Relaxed structures from a DFT study of Ru on W's site in WS2 (P63/mmc)

They can include metastable forms and reference structures, such as a clean host or a free molecule. Learned potentials proposed many of the starting structures, and made any amorphous part.

A periodic cell (RuS36W17, charge -2), relaxed in r2SCAN+rVV10:
54
Lattice="9.5115 0 0 4.7557 8.2372 0 0 0 12.4942" pbc="T T T"
S 9.441 3.865 1.35
S 6.251 3.678 1.517
S 7.932 6.442 1.53
S 11.136 6.443 1.545
S 1.621 0.84 1.61
S 4.762 0.895 1.552
S 3.112 3.611 1.561
S 4.765 6.445 1.599
S 8.004 1.071 1.675
W 7.849 4.585 3.022
W 11.012 4.559 3.043
W 3.162 1.749 3.147
W 6.265 1.889 3.113
W 4.7 4.566 3.105
W 9.532 7.292 3.107
W 12.666 7.368 3.132
W 6.437 7.286 3.182
Ru 9.715 1.385 3.325
S 9.457 3.493 4.462
S 3.089 3.651 4.639
S 6.299 3.697 4.649
S 11.106 6.361 4.645
S 4.793 0.884 4.696
S 7.892 0.943 4.689
S 8.001 6.312 4.682
S 4.74 6.391 4.681
S 1.792 0.766 4.845
S 3.168 1.825 7.819
S 6.336 1.825 7.819
S 9.506 1.825 7.814
S 4.747 4.571 7.817
S 7.92 4.566 7.818
S 11.087 4.569 7.817
S 6.337 7.309 7.818
S 9.506 7.315 7.82
S 12.672 7.315 7.816
W 1.585 0.911 9.374
W 4.758 0.914 9.381
W 7.927 0.913 9.377
W 3.167 3.659 9.377
W 6.34 3.658 9.378
W 9.511 3.66 9.383
W 4.752 6.408 9.378
W 7.925 6.399 9.38
W 11.096 6.403 9.382
S 3.163 1.823 10.94
S 6.34 1.822 10.945
S 9.507 1.822 10.939
S 4.746 4.573 10.938
S 7.921 4.568 10.945
S 11.089 4.569 10.946
S 6.334 7.315 10.938
S 9.505 7.312 10.941
S 12.676 7.319 10.942

A periodic cell (RuS36W17), relaxed in r2SCAN+rVV10:
54
Lattice="9.5115 0 0 4.7557 8.2372 0 0 0 12.4942" pbc="T T T"
S 9.527 3.788 1.523
S 4.769 6.325 1.545
S 7.94 6.443 1.542
S 11.106 6.449 1.542
S 1.484 0.922 1.637
S 4.765 0.935 1.565
S 8.058 0.921 1.642
S 3.156 3.639 1.573
S 6.388 3.637 1.574
W 3.153 1.808 3.123
W 6.375 1.807 3.123
Ru 9.522 2.104 3.123
W 4.767 4.531 3.123
W 7.969 4.636 3.123
W 11.08 4.63 3.122
W 6.311 7.218 3.123
W 12.728 7.22 3.121
W 9.518 7.35 3.123
S 1.486 0.922 4.611
S 8.057 0.919 4.604
S 4.766 0.935 4.68
S 3.156 3.639 4.672
S 6.388 3.636 4.672
S 9.528 3.789 4.723
S 4.768 6.325 4.699
S 7.94 6.443 4.705
S 11.108 6.449 4.702
S 3.181 1.831 7.809
S 6.355 1.83 7.809
S 9.523 1.835 7.811
S 4.768 4.574 7.811
S 7.937 4.579 7.812
S 11.11 4.579 7.811
S 6.352 7.326 7.81
S 9.523 7.326 7.812
S 12.696 7.325 7.81
W 1.6 0.923 9.37
W 4.772 0.922 9.37
W 7.944 0.922 9.37
W 3.187 3.664 9.37
W 6.358 3.664 9.37
W 9.528 3.668 9.37
W 4.773 6.411 9.37
W 7.942 6.414 9.37
W 11.115 6.414 9.37
S 3.181 1.831 10.932
S 6.355 1.83 10.932
S 9.523 1.835 10.93
S 4.768 4.574 10.929
S 7.937 4.579 10.928
S 11.11 4.579 10.928
S 6.352 7.325 10.93
S 9.525 7.325 10.929
S 12.696 7.324 10.93

A periodic cell (RuS36W17, atomic moments summing to 1.8 μB), relaxed in r2SCAN+rVV10:
54
Lattice="9.5115 0 0 4.7557 8.2372 0 0 0 12.4942" pbc="T T T"
S 4.771 0.909 1.539
S 7.95 6.425 1.548
S 7.948 0.921 1.598
S 1.539 0.957 1.639
S 3.191 3.662 1.566
S 6.372 3.661 1.568
S 9.527 3.702 1.564
S 4.775 6.396 1.559
S 11.105 6.417 1.558
W 3.226 1.829 3.123
W 6.323 1.82 3.123
Ru 9.448 1.925 3.121
W 4.777 4.568 3.123
W 7.942 4.61 3.123
W 11.127 4.593 3.123
W 6.357 7.279 3.122
W 9.518 7.334 3.123
W 12.697 7.278 3.122
S 7.948 0.92 4.648
S 1.54 0.957 4.609
S 4.77 0.907 4.707
S 3.191 3.662 4.679
S 6.372 3.661 4.678
S 9.526 3.701 4.68
S 4.776 6.395 4.686
S 7.95 6.424 4.698
S 11.106 6.416 4.687
S 3.183 1.835 7.811
S 6.354 1.835 7.812
S 9.524 1.836 7.812
S 4.769 4.581 7.812
S 7.939 4.581 7.812
S 11.11 4.581 7.812
S 6.354 7.328 7.812
S 9.524 7.327 7.812
S 12.695 7.328 7.812
W 1.603 0.926 9.371
W 4.774 0.926 9.37
W 7.946 0.926 9.37
W 3.19 3.67 9.37
W 6.36 3.671 9.37
W 9.53 3.671 9.37
W 4.775 6.417 9.37
W 7.945 6.417 9.37
W 11.116 6.417 9.37
S 3.183 1.835 10.929
S 6.354 1.835 10.929
S 9.524 1.835 10.929
S 4.769 4.581 10.928
S 7.939 4.581 10.928
S 11.11 4.581 10.928
S 6.354 7.327 10.928
S 9.525 7.327 10.928
S 12.695 7.327 10.928

A periodic cell (RuS36W17, charge +2), relaxed in r2SCAN+rVV10:
54
Lattice="9.5115 0 0 4.7557 8.2372 0 0 0 12.4942" pbc="T T T"
S 7.934 6.412 1.547
S 1.569 0.918 1.589
S 4.758 0.914 1.566
S 7.954 0.93 1.59
S 3.17 3.659 1.563
S 6.345 3.66 1.563
S 9.507 3.653 1.583
S 4.758 6.41 1.561
S 11.095 6.411 1.56
W 3.167 1.823 3.126
W 6.337 1.825 3.126
Ru 9.515 1.833 3.123
W 4.752 4.571 3.124
W 7.917 4.591 3.125
W 11.091 4.577 3.121
W 6.35 7.302 3.123
W 9.508 7.318 3.124
W 12.676 7.315 3.122
S 1.573 0.921 4.666
S 4.758 0.913 4.685
S 7.955 0.928 4.658
S 9.509 3.648 4.658
S 3.168 3.663 4.685
S 6.346 3.66 4.687
S 4.757 6.408 4.686
S 7.935 6.411 4.702
S 11.096 6.41 4.685
S 3.169 1.828 7.815
S 6.338 1.827 7.815
S 9.51 1.83 7.816
S 4.754 4.576 7.817
S 7.926 4.575 7.814
S 11.094 4.575 7.814
S 6.34 7.321 7.815
S 9.508 7.322 7.815
S 12.68 7.321 7.814
W 1.59 0.92 9.372
W 4.76 0.919 9.372
W 7.931 0.92 9.371
W 3.175 3.666 9.371
W 6.347 3.665 9.37
W 9.516 3.667 9.37
W 4.76 6.414 9.372
W 7.931 6.412 9.371
W 11.1 6.412 9.37
S 3.168 1.829 10.928
S 6.339 1.83 10.927
S 9.509 1.83 10.925
S 4.754 4.575 10.925
S 7.925 4.576 10.927
S 11.093 4.577 10.926
S 6.34 7.323 10.928
S 9.509 7.32 10.927
S 12.677 7.322 10.926

A periodic cell (RuS36W17, charge -1, atomic moments summing to 0.9 μB), relaxed in r2SCAN+rVV10:
54
Lattice="9.5115 0 0 4.7557 8.2372 0 0 0 12.4942" pbc="T T T"
S 4.778 0.916 1.529
S 9.524 3.79 1.511
S 4.774 6.341 1.548
S 7.943 6.436 1.547
S 3.167 3.638 1.575
S 6.378 3.64 1.575
S 11.103 6.434 1.55
S 1.487 0.95 1.662
S 8.042 0.929 1.656
W 3.22 1.797 3.121
W 6.327 1.803 3.125
Ru 9.494 2.105 3.122
W 4.766 4.541 3.122
W 7.956 4.623 3.122
W 11.091 4.609 3.123
W 6.323 7.23 3.123
W 12.718 7.218 3.122
W 9.515 7.354 3.123
S 1.489 0.946 4.589
S 8.042 0.927 4.591
S 4.772 0.914 4.718
S 3.167 3.638 4.669
S 6.378 3.644 4.67
S 9.521 3.789 4.732
S 4.773 6.34 4.696
S 7.942 6.435 4.699
S 11.104 6.434 4.694
S 3.182 1.83 7.809
S 6.354 1.83 7.809
S 9.523 1.834 7.81
S 4.768 4.575 7.811
S 7.938 4.578 7.812
S 11.11 4.578 7.812
S 6.352 7.325 7.811
S 9.523 7.326 7.81
S 12.696 7.326 7.809
W 1.601 0.924 9.37
W 4.772 0.922 9.37
W 7.946 0.923 9.371
W 3.189 3.664 9.371
W 6.359 3.665 9.37
W 9.528 3.667 9.371
W 4.772 6.412 9.369
W 7.945 6.415 9.37
W 11.115 6.416 9.369
S 3.181 1.831 10.932
S 6.354 1.83 10.932
S 9.523 1.833 10.932
S 4.769 4.576 10.931
S 7.937 4.579 10.928
S 11.11 4.579 10.928
S 6.351 7.324 10.929
S 9.525 7.324 10.93
S 12.696 7.323 10.929

A periodic cell (RuS36W17, charge +1, atomic moments summing to 0.9 μB), relaxed in r2SCAN+rVV10:
54
Lattice="9.5115 0 0 4.7557 8.2372 0 0 0 12.4942" pbc="T T T"
S 7.935 6.419 1.543
S 1.527 0.916 1.614
S 4.754 0.921 1.568
S 7.995 0.925 1.617
S 3.162 3.648 1.568
S 6.359 3.648 1.566
S 9.512 3.717 1.558
S 4.756 6.371 1.554
S 11.092 6.42 1.554
W 3.154 1.815 3.124
W 6.346 1.818 3.124
Ru 9.513 1.965 3.123
W 4.756 4.551 3.124
W 7.933 4.607 3.124
W 11.083 4.594 3.123
W 6.332 7.252 3.123
W 9.506 7.327 3.124
W 12.69 7.263 3.123
S 1.527 0.914 4.635
S 7.995 0.924 4.63
S 4.755 0.92 4.68
S 3.162 3.648 4.68
S 6.359 3.647 4.682
S 9.512 3.717 4.689
S 4.756 6.37 4.692
S 7.935 6.419 4.704
S 11.093 6.42 4.693
S 3.168 1.826 7.814
S 6.339 1.826 7.814
S 9.51 1.828 7.815
S 4.754 4.572 7.815
S 7.924 4.574 7.814
S 11.095 4.574 7.814
S 6.339 7.32 7.814
S 9.509 7.32 7.815
S 12.68 7.319 7.814
W 1.589 0.918 9.372
W 4.76 0.918 9.371
W 7.931 0.918 9.371
W 3.175 3.662 9.371
W 6.346 3.662 9.371
W 9.516 3.664 9.37
W 4.76 6.409 9.371
W 7.93 6.41 9.371
W 11.101 6.41 9.371
S 3.168 1.827 10.929
S 6.34 1.826 10.929
S 9.509 1.828 10.928
S 4.754 4.572 10.927
S 7.924 4.573 10.927
S 11.095 4.574 10.928
S 6.339 7.319 10.928
S 9.51 7.319 10.928
S 12.68 7.319 10.928

A periodic cell (RuS36W17, charge -1, atomic moments summing to 0.8 μB), relaxed in r2SCAN+rVV10:
54
Lattice="9.5115 0 0 4.7557 8.2372 0 0 0 12.4942" pbc="T T T"
S 1.709 0.843 1.476
S 4.771 0.913 1.547
S 7.928 1.008 1.615
S 3.097 3.67 1.584
S 6.261 3.716 1.57
S 4.724 6.449 1.572
S 7.946 6.386 1.554
S 11.089 6.411 1.579
S 9.438 3.575 1.677
Ru 9.723 1.585 3.044
W 3.165 1.788 3.118
W 6.245 1.916 3.136
W 4.689 4.606 3.129
W 11.02 4.581 3.145
W 6.393 7.329 3.104
W 9.509 7.321 3.131
W 12.648 7.38 3.124
W 7.811 4.608 3.16
S 7.941 1.039 4.619
S 1.648 0.874 4.696
S 4.754 0.912 4.706
S 3.103 3.66 4.675
S 6.243 3.714 4.71
S 9.434 3.721 4.736
S 7.925 6.43 4.709
S 11.095 6.429 4.687
S 4.732 6.466 4.666
S 3.155 1.832 7.809
S 6.325 1.833 7.808
S 9.496 1.83 7.808
S 4.735 4.58 7.809
S 7.908 4.576 7.808
S 11.078 4.578 7.806
S 6.324 7.321 7.81
S 9.497 7.323 7.808
S 12.664 7.326 7.807
W 1.573 0.919 9.37
W 4.745 0.92 9.37
W 7.914 0.922 9.369
W 3.154 3.667 9.37
W 6.326 3.667 9.37
W 9.498 3.665 9.368
W 4.74 6.413 9.37
W 7.914 6.409 9.368
W 11.084 6.41 9.37
S 3.155 1.832 10.929
S 6.325 1.832 10.931
S 9.496 1.831 10.931
S 4.735 4.579 10.93
S 7.91 4.575 10.931
S 11.076 4.576 10.933
S 6.325 7.319 10.928
S 9.495 7.321 10.929
S 12.663 7.325 10.932

A periodic cell (RuS76W37, charge -2), relaxed in r2SCAN+rVV10:
114
Lattice="-11.0967 -8.2372 0 -12.6819 5.4914 0 -6.341 0 -12.4942" pbc="T T T"
S -17.501 -4.349 -11.142
S -20.662 -4.558 -10.976
S -22.196 -1.804 -10.95
S -19.053 -1.752 -10.985
S -15.855 -1.801 -10.966
S -11.101 0.905 -10.955
S -15.803 -7.398 -10.88
S -23.781 -4.589 -10.941
S -14.314 -4.63 -10.942
S -25.348 -1.855 -10.919
S -12.685 -1.847 -10.939
S -9.491 -1.795 -10.93
S -23.789 0.925 -10.944
S -17.441 0.941 -10.935
S -14.256 0.899 -10.937
S -20.61 0.958 -10.935
S -15.821 3.625 -10.914
S -19.003 3.696 -10.883
S -18.953 -7.193 -10.83
W -15.925 -3.665 -9.464
W -19.085 -3.607 -9.479
W -25.336 -3.692 -9.358
W -12.71 -3.682 -9.389
W -22.204 -3.642 -9.392
W -23.768 -0.904 -9.382
W -20.611 -0.877 -9.386
W -17.448 -0.902 -9.403
W -14.27 -0.928 -9.384
W -11.097 -0.915 -9.377
W -22.203 1.85 -9.377
W -19.02 1.842 -9.359
W -15.833 1.799 -9.364
W -12.67 1.812 -9.374
W -9.58 1.889 -9.384
W -14.256 -6.475 -9.347
W -7.94 -0.868 -9.344
W -17.337 4.538 -9.302
Ru -17.229 -6.851 -9.16
S -17.491 -4.724 -8.039
S -14.341 -4.582 -7.855
S -20.612 -4.53 -7.851
S -15.88 -1.869 -7.857
S -11.117 -4.567 -7.823
S -12.691 -1.855 -7.828
S -25.31 -1.843 -7.809
S -22.186 -1.81 -7.823
S -19.028 -1.832 -7.849
S -9.518 -1.822 -7.809
S -20.62 0.934 -7.813
S -17.439 0.901 -7.811
S -14.25 0.88 -7.81
S -11.101 0.908 -7.799
S -7.961 0.939 -7.786
S -15.776 3.585 -7.771
S -12.653 3.647 -7.809
S -19.02 3.659 -7.788
S -15.636 -7.454 -7.64
S -17.433 -6.409 -4.689
S -14.261 -6.405 -4.681
S -11.096 -6.404 -4.681
S -22.194 -3.659 -4.684
S -19.021 -3.662 -4.69
S -15.853 -3.663 -4.689
S -12.682 -3.661 -4.685
S -9.513 -3.66 -4.683
S -20.609 -0.915 -4.686
S -17.437 -0.914 -4.688
S -14.266 -0.915 -4.685
S -11.096 -0.916 -4.683
S -7.925 -0.916 -4.684
S -4.752 -0.919 -4.678
S -19.022 1.831 -4.684
S -15.851 1.831 -4.68
S -12.682 1.833 -4.682
S -9.51 1.831 -4.685
S -14.266 4.579 -4.679
W -12.679 -7.32 -3.117
W -20.607 -4.575 -3.125
W -17.437 -4.577 -3.126
W -14.267 -4.575 -3.123
W -11.097 -4.573 -3.118
W -7.927 -4.577 -3.124
W -22.193 -1.829 -3.121
W -19.023 -1.831 -3.126
W -15.854 -1.831 -3.126
W -12.682 -1.832 -3.121
W -9.511 -1.831 -3.121
W -6.34 -1.831 -3.12
W -17.438 0.915 -3.122
W -14.266 0.916 -3.121
W -11.095 0.916 -3.122
W -7.924 0.915 -3.125
W -4.752 0.915 -3.122
W -15.849 3.662 -3.116
W -12.681 3.664 -3.119
S -14.264 -6.405 -1.555
S -11.093 -6.404 -1.555
S -22.189 -3.66 -1.559
S -19.021 -3.661 -1.564
S -15.854 -3.66 -1.563
S -12.684 -3.659 -1.557
S -9.51 -3.661 -1.557
S -6.343 -3.662 -1.56
S -20.607 -0.916 -1.561
S -17.438 -0.917 -1.563
S -14.269 -0.916 -1.562
S -11.095 -0.916 -1.559
S -7.925 -0.914 -1.561
S -4.754 -0.914 -1.557
S -15.851 1.83 -1.558
S -12.68 1.832 -1.558
S -9.508 1.831 -1.562
S -6.339 1.831 -1.563
S -14.264 4.581 -1.553

A periodic cell (RuS76W37), relaxed in r2SCAN+rVV10:
114
Lattice="-11.0967 -8.2372 0 -12.6819 5.4914 0 -6.341 0 -12.4942" pbc="T T T"
S -17.436 -4.462 -10.973
S -9.512 -1.851 -10.952
S -15.847 3.644 -10.951
S -15.962 -7.331 -10.857
S -23.77 -4.586 -10.927
S -20.584 -4.594 -10.924
S -14.29 -4.596 -10.925
S -25.396 -1.849 -10.931
S -22.21 -1.848 -10.933
S -19.033 -1.802 -10.934
S -15.836 -1.802 -10.935
S -12.672 -1.843 -10.93
S -23.795 0.897 -10.929
S -20.628 0.894 -10.934
S -17.422 0.904 -10.937
S -14.244 0.915 -10.933
S -11.061 0.901 -10.931
S -7.814 0.908 -10.857
S -19.023 3.58 -10.945
W -14.298 -6.435 -9.371
Ru -17.436 -6.14 -9.371
W -25.375 -3.678 -9.371
W -22.182 -3.674 -9.371
W -12.697 -3.677 -9.371
W -18.999 -3.619 -9.371
W -15.872 -3.621 -9.371
W -7.901 -1.032 -9.371
W -23.801 -0.936 -9.371
W -20.631 -0.922 -9.371
W -17.43 -0.906 -9.371
W -14.247 -0.911 -9.371
W -11.078 -0.932 -9.371
W -22.211 1.821 -9.371
W -19.024 1.785 -9.371
W -15.835 1.827 -9.371
W -12.656 1.819 -9.371
W -9.479 1.805 -9.371
W -17.461 4.456 -9.371
S -15.961 -7.331 -7.884
S -7.814 0.908 -7.885
S -20.584 -4.593 -7.817
S -14.29 -4.596 -7.817
S -11.113 -4.595 -7.813
S -17.436 -4.462 -7.768
S -9.512 -1.851 -7.79
S -25.396 -1.849 -7.811
S -22.21 -1.848 -7.809
S -19.033 -1.802 -7.808
S -15.836 -1.802 -7.807
S -12.672 -1.843 -7.812
S -20.629 0.894 -7.807
S -17.422 0.904 -7.805
S -14.244 0.915 -7.809
S -11.061 0.901 -7.81
S -19.023 3.58 -7.797
S -15.847 3.644 -7.79
S -12.674 3.651 -7.815
S -17.436 -6.405 -4.683
S -14.268 -6.407 -4.686
S -11.097 -6.406 -4.686
S -22.193 -3.661 -4.684
S -19.023 -3.659 -4.682
S -15.852 -3.659 -4.683
S -12.683 -3.661 -4.686
S -9.51 -3.661 -4.686
S -20.608 -0.915 -4.684
S -17.438 -0.915 -4.683
S -14.268 -0.914 -4.685
S -11.096 -0.914 -4.687
S -7.924 -0.913 -4.686
S -4.755 -0.914 -4.685
S -19.022 1.829 -4.684
S -15.852 1.831 -4.684
S -12.681 1.831 -4.685
S -9.509 1.831 -4.686
S -14.266 4.576 -4.684
W -12.681 -7.321 -3.125
W -20.607 -4.576 -3.123
W -17.437 -4.575 -3.122
W -14.267 -4.576 -3.124
W -11.096 -4.575 -3.125
W -7.926 -4.576 -3.123
W -22.193 -1.83 -3.124
W -19.023 -1.83 -3.121
W -15.852 -1.83 -3.122
W -12.681 -1.829 -3.126
W -9.51 -1.829 -3.126
W -6.34 -1.83 -3.125
W -17.437 0.916 -3.123
W -14.266 0.916 -3.124
W -11.095 0.916 -3.125
W -7.924 0.916 -3.123
W -4.755 0.916 -3.123
W -15.852 3.662 -3.123
W -12.681 3.661 -3.123
S -14.265 -6.407 -1.562
S -11.097 -6.405 -1.565
S -22.193 -3.66 -1.562
S -19.023 -3.66 -1.561
S -15.851 -3.661 -1.562
S -12.682 -3.659 -1.565
S -9.511 -3.659 -1.565
S -6.341 -3.66 -1.563
S -20.61 -0.915 -1.561
S -17.438 -0.915 -1.561
S -14.266 -0.914 -1.563
S -11.096 -0.915 -1.565
S -7.926 -0.915 -1.564
S -4.756 -0.915 -1.563
S -15.851 1.831 -1.563
S -12.681 1.829 -1.563
S -9.511 1.83 -1.563
S -6.34 1.831 -1.561
S -14.266 4.578 -1.562

A periodic cell (RuS76W37, charge +2), relaxed in r2SCAN+rVV10:
114
Lattice="-11.0967 -8.2372 0 -12.6819 5.4914 0 -6.341 0 -12.4942" pbc="T T T"
S -15.863 -7.316 -10.912
S -23.774 -4.577 -10.936
S -20.601 -4.58 -10.93
S -17.437 -4.59 -10.911
S -14.272 -4.581 -10.929
S -25.357 -1.837 -10.937
S -22.193 -1.833 -10.935
S -19.019 -1.823 -10.937
S -15.853 -1.823 -10.937
S -12.684 -1.835 -10.936
S -9.518 -1.835 -10.937
S -23.778 0.914 -10.935
S -20.606 0.913 -10.935
S -17.44 0.919 -10.936
S -14.268 0.915 -10.933
S -11.103 0.909 -10.937
S -7.913 0.923 -10.911
S -19.023 3.668 -10.93
S -15.845 3.658 -10.937
Ru -17.436 -6.41 -9.371
W -14.254 -6.422 -9.371
W -25.359 -3.664 -9.37
W -22.187 -3.664 -9.37
W -12.683 -3.665 -9.371
W -19.015 -3.645 -9.371
W -15.858 -3.645 -9.371
W -23.775 -0.913 -9.371
W -20.609 -0.918 -9.371
W -17.436 -0.909 -9.371
W -14.262 -0.916 -9.371
W -11.098 -0.919 -9.37
W -7.942 -0.917 -9.37
W -22.188 1.826 -9.371
W -19.023 1.836 -9.37
W -15.855 1.83 -9.37
W -12.682 1.834 -9.37
W -9.522 1.818 -9.371
W -17.421 4.574 -9.37
S -15.862 -7.315 -7.828
S -20.6 -4.58 -7.811
S -17.436 -4.591 -7.832
S -14.272 -4.581 -7.813
S -11.095 -4.577 -7.807
S -25.356 -1.837 -7.804
S -22.192 -1.833 -7.806
S -19.019 -1.823 -7.804
S -15.853 -1.824 -7.805
S -12.684 -1.835 -7.806
S -9.518 -1.835 -7.804
S -20.606 0.913 -7.806
S -17.439 0.919 -7.805
S -14.267 0.915 -7.808
S -11.102 0.908 -7.804
S -7.912 0.923 -7.831
S -19.023 3.668 -7.811
S -15.844 3.658 -7.803
S -12.677 3.66 -7.805
S -17.437 -6.406 -4.681
S -14.267 -6.407 -4.685
S -11.096 -6.406 -4.687
S -22.192 -3.661 -4.685
S -19.02 -3.66 -4.685
S -15.852 -3.66 -4.684
S -12.682 -3.66 -4.685
S -9.511 -3.66 -4.685
S -20.607 -0.914 -4.686
S -17.436 -0.914 -4.684
S -14.267 -0.914 -4.685
S -11.096 -0.914 -4.684
S -7.926 -0.914 -4.684
S -4.754 -0.914 -4.684
S -19.022 1.832 -4.684
S -15.852 1.832 -4.684
S -12.681 1.831 -4.684
S -9.51 1.83 -4.685
S -14.266 4.576 -4.685
W -12.681 -7.322 -3.125
W -20.607 -4.576 -3.125
W -17.437 -4.577 -3.121
W -14.267 -4.577 -3.123
W -11.097 -4.576 -3.126
W -7.927 -4.576 -3.124
W -22.193 -1.83 -3.126
W -19.022 -1.83 -3.124
W -15.853 -1.83 -3.123
W -12.683 -1.83 -3.124
W -9.512 -1.83 -3.124
W -6.341 -1.83 -3.123
W -17.438 0.916 -3.124
W -14.267 0.915 -3.123
W -11.097 0.916 -3.123
W -7.926 0.916 -3.121
W -4.755 0.915 -3.121
W -15.852 3.661 -3.123
W -12.681 3.662 -3.123
S -14.265 -6.407 -1.562
S -11.095 -6.406 -1.566
S -22.191 -3.659 -1.563
S -19.022 -3.66 -1.563
S -15.85 -3.66 -1.562
S -12.68 -3.66 -1.563
S -9.512 -3.66 -1.563
S -6.341 -3.66 -1.563
S -20.608 -0.915 -1.563
S -17.437 -0.914 -1.562
S -14.267 -0.914 -1.562
S -11.096 -0.914 -1.563
S -7.926 -0.915 -1.562
S -4.755 -0.915 -1.562
S -15.852 1.831 -1.562
S -12.681 1.832 -1.563
S -9.511 1.832 -1.562
S -6.34 1.831 -1.56
S -14.266 4.578 -1.562

A periodic cell (RuS76W37, charge -1, atomic moments summing to 0.9 μB), relaxed in r2SCAN+rVV10:
114
Lattice="-11.0967 -8.2372 0 -12.6819 5.4914 0 -6.341 0 -12.4942" pbc="T T T"
S -17.431 -4.459 -10.984
S -9.518 -1.847 -10.954
S -15.845 3.662 -10.951
S -23.769 -4.582 -10.925
S -20.591 -4.593 -10.925
S -14.274 -4.585 -10.927
S -25.371 -1.847 -10.944
S -22.198 -1.842 -10.932
S -19.023 -1.808 -10.928
S -15.836 -1.806 -10.931
S -12.674 -1.837 -10.93
S -23.786 0.903 -10.929
S -20.62 0.902 -10.932
S -17.422 0.915 -10.935
S -14.253 0.921 -10.931
S -11.078 0.901 -10.937
S -7.837 0.911 -10.859
S -19.021 3.606 -10.939
S -15.958 -7.295 -10.847
W -14.242 -6.418 -9.371
Ru -17.482 -6.15 -9.371
W -25.368 -3.666 -9.371
W -22.179 -3.669 -9.371
W -12.686 -3.669 -9.37
W -19.007 -3.633 -9.371
W -15.846 -3.629 -9.371
W -7.918 -1.027 -9.37
W -23.79 -0.935 -9.37
W -20.619 -0.918 -9.37
W -17.427 -0.899 -9.371
W -14.252 -0.906 -9.371
W -11.082 -0.926 -9.37
W -22.205 1.828 -9.37
W -19.02 1.803 -9.371
W -15.837 1.844 -9.371
W -12.663 1.821 -9.37
W -9.509 1.809 -9.37
W -17.451 4.482 -9.371
S -15.957 -7.296 -7.894
S -7.837 0.912 -7.882
S -20.59 -4.592 -7.817
S -14.274 -4.585 -7.815
S -11.104 -4.589 -7.812
S -17.432 -4.46 -7.759
S -25.372 -1.847 -7.797
S -22.198 -1.842 -7.809
S -19.023 -1.809 -7.814
S -15.837 -1.807 -7.811
S -12.674 -1.837 -7.811
S -9.518 -1.847 -7.787
S -20.62 0.902 -7.809
S -17.422 0.915 -7.806
S -14.253 0.922 -7.81
S -11.079 0.901 -7.804
S -19.02 3.605 -7.803
S -15.845 3.662 -7.791
S -12.672 3.655 -7.816
S -17.436 -6.405 -4.685
S -14.268 -6.407 -4.686
S -11.097 -6.406 -4.687
S -22.193 -3.661 -4.684
S -19.022 -3.66 -4.684
S -15.851 -3.66 -4.683
S -12.682 -3.661 -4.686
S -9.51 -3.661 -4.686
S -20.607 -0.915 -4.684
S -17.438 -0.915 -4.683
S -14.268 -0.914 -4.685
S -11.096 -0.915 -4.687
S -7.924 -0.913 -4.687
S -4.755 -0.913 -4.686
S -19.022 1.83 -4.685
S -15.852 1.831 -4.684
S -12.681 1.832 -4.685
S -9.509 1.831 -4.688
S -14.266 4.577 -4.684
W -12.681 -7.321 -3.124
W -20.607 -4.575 -3.123
W -17.437 -4.576 -3.123
W -14.266 -4.577 -3.123
W -11.096 -4.576 -3.124
W -7.926 -4.576 -3.123
W -22.194 -1.829 -3.123
W -19.023 -1.831 -3.121
W -15.852 -1.83 -3.122
W -12.681 -1.829 -3.125
W -9.51 -1.83 -3.126
W -6.34 -1.83 -3.125
W -17.437 0.916 -3.122
W -14.266 0.916 -3.124
W -11.095 0.915 -3.126
W -7.924 0.916 -3.125
W -4.755 0.916 -3.122
W -15.852 3.663 -3.123
W -12.681 3.662 -3.122
S -14.264 -6.407 -1.56
S -11.096 -6.405 -1.562
S -22.193 -3.659 -1.561
S -19.023 -3.661 -1.561
S -15.851 -3.661 -1.561
S -12.681 -3.66 -1.563
S -9.511 -3.659 -1.563
S -6.341 -3.66 -1.562
S -20.61 -0.915 -1.56
S -17.437 -0.915 -1.561
S -14.266 -0.915 -1.563
S -11.095 -0.915 -1.564
S -7.925 -0.914 -1.564
S -4.755 -0.915 -1.562
S -15.851 1.831 -1.562
S -12.68 1.829 -1.562
S -9.511 1.83 -1.564
S -6.34 1.831 -1.561
S -14.266 4.579 -1.561
